Relaxed structures: IrPtGeSi

The amount of Zn in strained IrPtGeSi was varied, by putting it in place of one Pt atom (10-fold site) in cells of 32 and 16 atoms. In each cell the atoms and the lattice normal to the strained plane relaxed.

IrPtGeSi (Pm), under -1.5% of biaxial strain in the (001) plane (on the ordered crystal's own axes), relaxed in PBE (GPAW):
{"group": "Pm", "cell": {"a": 5.458, "b": 3.585, "c": 6.307, "beta": 90.29}, "sites": [["Ge", "1a", 0.6896, 0, 0.9096], ["Ge", "1b", 0.3176, 0.5, 0.0715], ["Ir", "1b", 0.0013, 0.5, 0.784], ["Ir", "1b", 0.4979, 0.5, 0.6904], ["Pt", "1a", 0.4962, 0, 0.3139], ["Pt", "1a", 0.993, 0, 0.2121], ["Si", "1a", 0.188, 0, 0.5888], ["Si", "1b", 0.8165, 0.5, 0.4297]]}

IrPtGeSi (Pm), under -1.5% of biaxial strain in the (001) plane (on the ordered crystal's own axes), relaxed in r2SCAN (VASP):
{"group": "Pm", "cell": {"a": 5.458, "b": 3.585, "c": 6.215, "beta": 90.14}, "sites": [["Ge", "1a", 0.6891, 0, 0.9093], ["Ge", "1b", 0.3182, 0.5, 0.0724], ["Ir", "1b", 0.0021, 0.5, 0.7846], ["Ir", "1b", 0.4989, 0.5, 0.6912], ["Pt", "1a", 0.4951, 0, 0.3129], ["Pt", "1a", 0.9921, 0, 0.2121], ["Si", "1a", 0.187, 0, 0.5886], ["Si", "1b", 0.8174, 0.5, 0.4289]]}

Zn substituting for Pt (10-fold site) in IrPtGeSi (Pm), under -1.5% of biaxial strain in the (001) plane (on the ordered crystal's own axes), 12.5% Zn, relaxed in PBE (GPAW):
32
Lattice="0 -5.4466 -6.2915 0 5.4695 -6.3051 7.1695 -5.458 0.0068" pbc="T T T"
Ge 5.389 -3.712 -12.118
Pt 0 -0.13 -11.229
Pt 3.514 -2.722 -10.63
Si 5.315 -6.38 -9.864
Si 1.854 -0.922 -9.871
Si 3.555 -4.373 -8.898
Si 0 1.002 -8.891
Ir 1.658 -2.731 -8.288
Ir 5.374 -2.734 -8.289
Ir 1.85 -5.447 -7.621
Ir 5.328 -5.441 -7.636
Ir 1.841 0.017 -7.643
Ir 5.32 0.011 -7.628
Ge 3.625 -7.198 -6.896
Ge 3.544 -1.739 -6.903
Ge 0 3.784 -6.907
Ge 0 -1.638 -6.792
Ge 5.394 -3.699 -5.88
Ge 1.775 1.759 -5.887
Ge 1.781 -3.723 -5.82
Pt 3.607 -5.486 -4.99
Pt 3.563 -0.028 -4.997
Pt 0 0.07 -4.921
Pt 0 -2.744 -4.307
Pt 3.655 -2.734 -4.332
Zn 0 2.761 -4.199
Si 5.373 -6.446 -3.596
Si 1.796 -0.988 -3.603
Si 3.614 -4.384 -2.599
Si 0 0.911 -2.539
Ir 1.796 -2.745 -1.99
Ir 5.512 -2.743 -1.99

Zn substituting for Pt (10-fold site) in IrPtGeSi (Pm), under -1.5% of biaxial strain in the (001) plane (on the ordered crystal's own axes), 25% Zn, relaxed in PBE (GPAW):
16
Lattice="3.5848 -5.458 -0.0061 3.5848 5.458 0.0061 -3.5848 0.0035 6.2873" pbc="T T T"
Ge 1.756 1.737 0.436
Ge 5.414 1.737 0.436
Pt 0 -0.158 1.329
Pt 3.585 0.074 1.342
Pt 3.585 -2.735 1.976
Zn 3.585 2.76 2.057
Si 1.847 -0.93 2.712
Si 1.737 4.528 2.718
Si 0 1.015 3.68
Si 3.585 0.966 3.731
Ir 1.727 -2.752 4.257
Ir 1.858 2.706 4.263
Ir -1.784 -0.006 4.975
Ir 1.784 -0.006 4.975
Ge 0 -1.699 5.75
Ge 0 3.706 5.671

Zn substituting for Pt (10-fold site) in IrPtGeSi (Pm), under -1.5% of biaxial strain in the (001) plane (on the ordered crystal's own axes), 25% Zn, relaxed in r2SCAN (VASP):
16
Lattice="3.5848 -5.458 -0.014 3.5848 5.458 0.014 -3.5848 0.0127 6.1959" pbc="T T T"
Ge 1.755 1.736 0.435
Ge 5.414 1.736 0.435
Pt 0 -0.162 1.312
Pt 3.585 0.076 1.326
Pt 3.585 -2.737 1.932
Zn 3.585 2.762 2.032
Si 1.849 -0.923 2.667
Si 1.736 4.535 2.681
Si 0 1.011 3.621
Si 3.585 0.971 3.681
Ir 1.735 -2.74 4.198
Ir 1.85 2.718 4.212
Ir -1.783 0.004 4.907
Ir 1.783 0.004 4.907
Ge 0 3.72 5.594
Ge 0 -1.694 5.656
